YCrNi4 (F-43m)

YCrNi4 was built from YMnNi4 (F-43m) by replacing Mn by Cr.

Method
r2SCAN: meta-GGA DFT (VASP), gave the structure
PBEsol: plane-wave DFT (VASP), relaxed for itself
PET-OMat-S: machine-learned potential, relaxed for itself
rMS-RPBEl: meta-GGA DFT (VASP), relaxed for itself

Computing times, on virtual CPUs of a shared AMD EPYC server
Method | k-points | One run
r2SCAN (VASP) | 10×10×10 | not given
r2SCAN (GPAW) | 10×10×10 | 6.4 min on 8 CPUs
PBEsol (VASP) | 10×10×10 | not given
r2SCAN+rVV10 (VASP) | 10×10×10 | not given
rMS-RPBEl (VASP) | 10×10×10 | not given
PET-OMat-S | n/a | under 1 s on 1 CPU
PBEsol+DMFT (w2dynamics) | 16×16×16 | not given
One run is the wall time to compute the 6-atom cell from scratch, at fixed geometry with those k-points, plus any analysis of its bands, orbitals and charges, which differs between methods. DMFT's k-points and times are for primitive cells, which can have fewer atoms, and one run covers its bands and all the iterations of its loop.

r2SCAN tends to overstate a metal's moments. rMS-RPBEl is a regularised meta-GGA “made simple”, meant for molecules on metals. The density of states is a broadened average over interpolated bands, and can be 20% or more from the value at the Fermi level itself. Bulk YCrNi4 was computed with parallel spins. At its relaxed geometry under PBEsol, one antiparallel start ends within 15 meV per magnetic atom, so the true order is left open.

Structure
data_YCrNi4
_symmetry_space_group_name_H-M 'F-43m'
_symmetry_Int_Tables_number 216
_cell_length_a 6.903
_cell_length_b 6.903
_cell_length_c 6.903
_cell_angle_alpha 90
_cell_angle_beta 90
_cell_angle_gamma 90
loop_
_atom_site_label
_atom_site_fract_x
_atom_site_fract_y
_atom_site_fract_z
Cr1 0.25 0.25 0.25
Ni1 0.1239 0.1239 0.6239
Y1 0 0 0

Stability
At 0 K, PET-OMat-S finds no imaginary vibration in a supercell of 48 atoms.

Properties
Property | r2SCAN | PBEsol | PET-OMat-S | rMS-RPBEl
Formation energy (eV/atom) | −0.203 | −0.135 | −0.164 | −0.180
Spin moment per atom (μB) | 0.96 | 0.85 | n/a | 0.93
Volume per atom (Å³) | 13.71 | 13.30 | 13.75 | 13.77
Bulk modulus (GPa) | n/a | n/a | 138 | n/a
Density of states at E_F (states/eV per atom) | 0.78 | 1.08 | n/a | 0.91

It has no band gap in r2SCAN, and the states at the Fermi level are mainly Ni d. Dynamical mean-field theory (PBEsol+DMFT in w2dynamics; U = 4.5 eV and J = 0.7 eV on Cr d; U = 8.5 eV and J = 0.93 eV on Ni d) describes the paramagnet at 600 K. Such results depend on U and J. The paramagnet is a metal whose carriers scatter off the localised d electrons of Cr, so no mass enhancement is given. It has unscreened d moments of up to 4.4 μB.